Computed properties of IrSnTe4 (C2/m)

The starting structure is a calculated one from the Alexandria database (agm005850121).

Structure relaxed by PBEsol in the program VASP. Relaxed separately: the machine-learned potential PET-MAD-S 1.6.

Computing times, on virtual CPUs of a shared AMD EPYC server
Method | k-points | One run
PBEsol (VASP) | 10×10×10 | 4.4 min on 2 CPUs
r2SCAN (VASP) | 10×10×10 | 3.3 min on 6 CPUs
MS-PBEl (VASP) | 10×10×10 | 2.5 min on 6 CPUs
PET-MAD-S 1.6 | n/a | under 1 s on 1 CPU
One run is the wall time to compute the 6-atom cell from scratch, at fixed geometry with those k-points, plus any analysis of its bands, orbitals and charges, which differs between methods.

The density of states is a broadened average over interpolated bands, and can be 20% or more from the value at the Fermi level itself.

The crystal is monoclinic (C2/m). Its primitive cell in extended XYZ format, in Å:
6
Lattice="0 -4.0803 0 -6.4622 2.0401 0.0857 -2.781 2.0401 -6.1382" pbc="T T T"
Sn 0 0 0
Te -3.941 -2.04 -1.427
Te -5.302 2.04 -4.626
Te -7.052 0 -1.968
Te -2.191 0 -4.085
Ir -4.622 0 -3.026

Property | PBEsol | PET-MAD-S 1.6
Formation energy (eV/atom) | −0.226 | −0.252
Volume per atom (Å³) | 27.14 | 28.22
Bulk modulus (GPa) | n/a | 42
Density of states at E_F (states/eV per atom) | 0.40 | n/a
Highest phonon at Γ (cm⁻¹) | 170 | 154

It has no band gap in PBEsol, and the states at the Fermi level are mainly Te p.

At 0 K, PBEsol finds no imaginary vibration at the zone centre.